Relaxed structures: CdSnO3

Biaxial strain was applied to CdSnO3 in the (10-10) plane. Positive strain is tensile. The atoms and the rest of the lattice relaxed, so that the only stress is the imposed one.

CdSnO3 (R-3), -2.4% biaxial strain in the (10-10) plane, relaxed in r2SCAN (our DFT code):
{"group": "P-1", "cell": {"a": 5.345, "b": 5.535, "c": 5.812, "alpha": 61.82, "beta": 62.64, "gamma": 61.17}, "sites": [["Cd", "2i", 0.1354, 0.1369, 0.6024], ["O", "2i", 0.0522, 0.4667, 0.767], ["O", "2i", 0.2888, 0.9416, 0.2314], ["O", "2i", 0.46, 0.7132, 0.7668], ["Sn", "2i", 0.3493, 0.3425, 0.96]]}

CdSnO3 (R-3), -2.4% biaxial strain in the (10-10) plane, relaxed in PBEsol (our DFT code):
{"group": "P-1", "cell": {"a": 5.351, "b": 5.543, "c": 5.797, "alpha": 61.66, "beta": 62.53, "gamma": 61.18}, "sites": [["Cd", "2i", 0.1345, 0.1361, 0.6051], ["O", "2i", 0.0518, 0.4672, 0.7651], ["O", "2i", 0.2872, 0.9415, 0.2336], ["O", "2i", 0.4608, 0.7151, 0.7643], ["Sn", "2i", 0.3497, 0.3428, 0.9589]]}

CdSnO3 (R-3), -2.4% biaxial strain in the (10-10) plane, relaxed in LDA (CP2K):
{"group": "P-1", "cell": {"a": 5.306, "b": 5.492, "c": 5.743, "alpha": 61.63, "beta": 62.5, "gamma": 61.16}, "sites": [["Cd", "2i", 0.1335, 0.1345, 0.6085], ["O", "2i", 0.052, 0.4686, 0.7657], ["O", "2i", 0.2897, 0.9415, 0.2335], ["O", "2i", 0.463, 0.7129, 0.7652], ["Sn", "2i", 0.3504, 0.3439, 0.9563]]}

CdSnO3 (R-3), -1.2% biaxial strain in the (10-10) plane, relaxed in r2SCAN (our DFT code):
{"group": "P-1", "cell": {"a": 5.41, "b": 5.504, "c": 5.868, "alpha": 62.12, "beta": 62.55, "gamma": 60.59}, "sites": [["Cd", "2i", 0.1347, 0.1358, 0.5996], ["O", "2i", 0.0542, 0.4642, 0.7688], ["O", "2i", 0.2883, 0.9425, 0.2303], ["O", "2i", 0.4608, 0.7126, 0.7685], ["Sn", "2i", 0.3475, 0.3442, 0.9613]]}

CdSnO3 (R-3), -1.2% biaxial strain in the (10-10) plane, relaxed in PBEsol (our DFT code):
{"group": "P-1", "cell": {"a": 5.417, "b": 5.512, "c": 5.852, "alpha": 61.97, "beta": 62.44, "gamma": 60.59}, "sites": [["Cd", "2i", 0.1339, 0.1351, 0.602], ["O", "2i", 0.0538, 0.4647, 0.7667], ["O", "2i", 0.2866, 0.9426, 0.2325], ["O", "2i", 0.4615, 0.7146, 0.7661], ["Sn", "2i", 0.3479, 0.3445, 0.9601]]}

CdSnO3 (R-3), -1.2% biaxial strain in the (10-10) plane, relaxed in LDA (CP2K):
{"group": "P-1", "cell": {"a": 5.371, "b": 5.463, "c": 5.796, "alpha": 61.96, "beta": 62.41, "gamma": 60.58}, "sites": [["Cd", "2i", 0.1329, 0.1337, 0.6053], ["O", "2i", 0.0538, 0.4662, 0.7673], ["O", "2i", 0.2889, 0.9429, 0.2322], ["O", "2i", 0.4635, 0.7123, 0.767], ["Sn", "2i", 0.3488, 0.3455, 0.9574]]}

CdSnO3 (R-3), +1.2% biaxial strain in the (10-10) plane, relaxed in r2SCAN (our DFT code):
{"group": "P-1", "cell": {"a": 5.448, "b": 5.45, "c": 5.973, "alpha": 90.91, "beta": 117.12, "gamma": 118.87}, "sites": [["Cd", "2i", 0.2704, 0.1384, 0.4045], ["O", "2i", 0.1691, 0.7115, 0.2278], ["O", "2i", 0.2339, 0.945, 0.7728], ["O", "2i", 0.4832, 0.5381, 0.771], ["Sn", "2i", 0.3081, 0.6556, 0.9641]]}

CdSnO3 (R-3), +1.2% biaxial strain in the (10-10) plane, relaxed in PBEsol (our DFT code):
{"group": "P-1", "cell": {"a": 5.454, "b": 5.456, "c": 5.956, "alpha": 90.93, "beta": 117.22, "gamma": 118.86}, "sites": [["Cd", "2i", 0.2693, 0.1378, 0.4027], ["O", "2i", 0.1716, 0.7133, 0.2301], ["O", "2i", 0.2323, 0.9453, 0.7708], ["O", "2i", 0.4831, 0.5375, 0.7688], ["Sn", "2i", 0.3073, 0.6552, 0.963]]}

CdSnO3 (R-3), +1.2% biaxial strain in the (10-10) plane, relaxed in LDA (CP2K):
{"group": "P-1", "cell": {"a": 5.41, "b": 5.411, "c": 5.9, "alpha": 90.92, "beta": 117.25, "gamma": 118.89}, "sites": [["Cd", "2i", 0.2672, 0.1366, 0.3996], ["O", "2i", 0.1716, 0.7112, 0.2295], ["O", "2i", 0.2345, 0.9455, 0.7713], ["O", "2i", 0.4819, 0.536, 0.7697], ["Sn", "2i", 0.3055, 0.6542, 0.9601]]}

CdSnO3 (R-3), +2.4% biaxial strain in the (10-10) plane, relaxed in r2SCAN (our DFT code):
{"group": "P-1", "cell": {"a": 5.424, "b": 5.426, "c": 6.022, "alpha": 91.91, "beta": 116.6, "gamma": 117.76}, "sites": [["Cd", "2i", 0.2711, 0.1422, 0.4056], ["O", "2i", 0.1645, 0.7113, 0.2259], ["O", "2i", 0.2361, 0.946, 0.7756], ["O", "2i", 0.4836, 0.5364, 0.7712], ["Sn", "2i", 0.308, 0.657, 0.9658]]}

CdSnO3 (R-3), +2.4% biaxial strain in the (10-10) plane, relaxed in PBEsol (our DFT code):
{"group": "P-1", "cell": {"a": 5.43, "b": 5.43, "c": 6.003, "alpha": 91.98, "beta": 116.67, "gamma": 117.75}, "sites": [["Cd", "2i", 0.2699, 0.1417, 0.4039], ["O", "2i", 0.1669, 0.7131, 0.2283], ["O", "2i", 0.2345, 0.9462, 0.7737], ["O", "2i", 0.4835, 0.5358, 0.7689], ["Sn", "2i", 0.3072, 0.6567, 0.9647]]}

CdSnO3 (R-3), +2.4% biaxial strain in the (10-10) plane, relaxed in LDA (CP2K):
{"group": "P-1", "cell": {"a": 5.386, "b": 5.388, "c": 5.947, "alpha": 91.97, "beta": 116.69, "gamma": 117.78}, "sites": [["Cd", "2i", 0.2683, 0.1407, 0.4012], ["O", "2i", 0.1671, 0.711, 0.2277], ["O", "2i", 0.2366, 0.9462, 0.7743], ["O", "2i", 0.4828, 0.5345, 0.77], ["Sn", "2i", 0.3054, 0.6557, 0.9618]]}

CdSnO3 (R-3), +2.4% biaxial strain in the (10-10) plane, other dimensions held, relaxed in r2SCAN (our DFT code):
{"group": "P-1", "cell": {"a": 5.509, "b": 5.509, "c": 6.024, "alpha": 63.14, "beta": 63.14, "gamma": 61.18}, "sites": [["Cd", "2i", 0.1375, 0.1329, 0.5973], ["O", "2i", 0.0545, 0.4596, 0.775], ["O", "2i", 0.2895, 0.9429, 0.2249], ["O", "2i", 0.4607, 0.7102, 0.7733], ["Sn", "2i", 0.344, 0.3434, 0.9658]]}

CdSnO3 (R-3), +2.4% biaxial strain in the (10-10) plane, other dimensions held, relaxed in PBEsol (our DFT code):
{"group": "P-1", "cell": {"a": 5.515, "b": 5.515, "c": 6.006, "alpha": 63.02, "beta": 63.02, "gamma": 61.18}, "sites": [["Cd", "2i", 0.137, 0.1323, 0.5989], ["O", "2i", 0.0543, 0.4598, 0.7729], ["O", "2i", 0.2876, 0.9431, 0.2271], ["O", "2i", 0.4611, 0.7123, 0.7711], ["Sn", "2i", 0.3443, 0.3438, 0.9649]]}

CdSnO3 (R-3), +2.4% biaxial strain in the (10-10) plane, other dimensions held, relaxed in LDA (CP2K):
{"group": "P-1", "cell": {"a": 5.469, "b": 5.469, "c": 5.95, "alpha": 62.99, "beta": 62.99, "gamma": 61.18}, "sites": [["Cd", "2i", 0.1361, 0.1313, 0.6014], ["O", "2i", 0.0541, 0.4616, 0.7732], ["O", "2i", 0.2895, 0.9437, 0.2266], ["O", "2i", 0.4625, 0.7106, 0.7718], ["Sn", "2i", 0.3452, 0.3447, 0.9619]]}
